Orthorhombic TaNb2C2 from first principles

This crystal was derived from ZrNb2C2 (Immm) by replacing Zr by Ta.

How was it computed?
r2SCAN: meta-GGA DFT, gave the structure
HSE06: hybrid DFT, relaxed for itself

Computing times, on virtual CPUs of a shared AMD EPYC server
Method | k-points | One run
r2SCAN | 13×13×13 | 59 s on 1 CPU
r2SCAN+SOC | 13×13×13 | 69 s on 2 CPUs
HSE06 | 11×11×11 | 31 s on 8 CPUs
HISS+SOC | 11×11×11 | 2.4 min on 16 CPUs
PBEsol+DMFT (w2dynamics) | 12×12×12 | not given
One run is the wall time to compute the 5-atom cell from scratch, at fixed geometry with those k-points, plus any analysis of its bands, orbitals and charges, which differs between methods. DMFT's k-points and times are for primitive cells, which can have fewer atoms, and one run covers its bands and all the iterations of its loop.

The formation energy's elemental references include diamond-cubic C. The plasma energy is the unscreened one, from the bands' slopes on the Fermi surface, which was sampled on a fine grid of its own, and not on the k-mesh. It is not the plasmon's energy, which is shifted by transitions between bands. Among metals that have been measured, Drude fits to optical data mostly come within 10% of such values for simple and noble metals. They are up to about 40% lower for transition metals and their compounds, and lower still for strongly correlated ones. The mean over directions is a root mean square. Spin-orbit coupling can matter with Ta: in tests on metals with 5d elements, it lowered the plasma energy by 5% typically and 17% at most. The resistivity is only the part that phonons cause in a perfect, ordered crystal, by the Boltzmann equation with harmonic phonons and no thermal expansion. In tests, half of 74 compounds measured 1.1 to 2 times r2SCAN's value, or 1.2 to 2.1 times PBEsol's, in part from their defects. A quarter measured more, carbides often several times as much, and a few about a third less than was computed. Spin-orbit coupling is left out, and can matter with Ta: in tests with Ta, W, Re, Ir and Pt, leaving it out put the resistivity 4 to 36% low. The mean over directions is the inverse of the mean conductivity, and is near a polycrystal's value. HSE06 tends to make a metal's bands too wide and its moments too large, so a GGA is often nearer to measurement.

What does the calculation predict?
Property | r2SCAN | HSE06
Formation energy (eV/atom) | −0.688 | −0.724
Volume per atom (Å³) | 13.05 | 12.90
Resistivity from phonons at 300 K (mean over directions), in μΩ cm | 17.3 | n/a
Drude plasma energy (mean over directions), in eV | 4.51 | n/a

It has no band gap in r2SCAN, and the states at the Fermi level are mainly Nb d and Ta d. It has none in HSE06 or HISS+SOC either. Dynamical mean-field theory (PBEsol+DMFT in w2dynamics; U = 3 eV and J = 0.48 eV on Nb d) describes the paramagnet at 600 K. Such results depend on U and J. The paramagnet is a Fermi liquid. It has a mass enhancement of 1.0 and no large unscreened d moment.

What is known of its stability?
At 0 K, r2SCAN finds no imaginary vibration in a supercell of 320 atoms.

Where are the atoms?
The crystal is orthorhombic, Immm (No. 71), with a = 3.106 Å, b = 4.498 Å, c = 9.343 Å. Its sites are C 4j (1/2, 0, 0.166); Ta 2a (0, 0, 0); Nb 4i (0, 0, 0.324).